Relaxed structures: Cr3GaC2

A uniaxial stress strained Cr3GaC2 along [11-20]. Positive strain is tensile. Indices refer to the conventional cell of the ordered crystal (P63/mmc). The atoms and the rest of the lattice relaxed, so that the only stress is the imposed one.

Cr3GaC2 (P63/mmc), -0.5% uniaxial strain along [11-20], spin-polarized, relaxed in PBEsol:
{"group": "Cmcm", "cell": {"a": 2.847, "b": 4.96, "c": 17.01}, "sites": [["C", "8f", 0, 0.3333, 0.5705], ["Cr", "4a", 0, 0, 0], ["Cr", "8f", 0, 0.3337, 0.1279], ["Ga", "4c", 0, 0.0005, 0.25]]}

Cr3GaC2 (P63/mmc), +0.5% uniaxial strain along [11-20], spin-polarized, relaxed in PBEsol:
{"group": "Cmcm", "cell": {"a": 2.875, "b": 4.95, "c": 16.957}, "sites": [["C", "8f", 0, 0.3334, 0.0705], ["Cr", "4a", 0, 0, 0], ["Cr", "8f", 0, 0.333, 0.6277], ["Ga", "4c", 0, 0.0005, 0.25]]}

Cr3GaC2 (P63/mmc), +1% uniaxial strain along [11-20], spin-polarized, relaxed in PBEsol:
{"group": "Cmcm", "cell": {"a": 2.889, "b": 4.945, "c": 16.93}, "sites": [["C", "8f", 0, 0.3335, 0.0705], ["Cr", "4a", 0, 0, 0], ["Cr", "8f", 0, 0.3326, 0.6276], ["Ga", "4c", 0, 0.0012, 0.25]]}

Cr3GaC2 (P63/mmc), +1% uniaxial strain along [11-20], other dimensions held, spin-polarized, relaxed in PBEsol:
{"group": "Cmcm", "cell": {"a": 2.889, "b": 4.955, "c": 16.984}, "sites": [["C", "8f", 0, 0.3334, 0.0705], ["Cr", "4a", 0, 0, 0], ["Cr", "8f", 0, 0.3328, 0.6274], ["Ga", "4c", 0, 0.0008, 0.25]]}
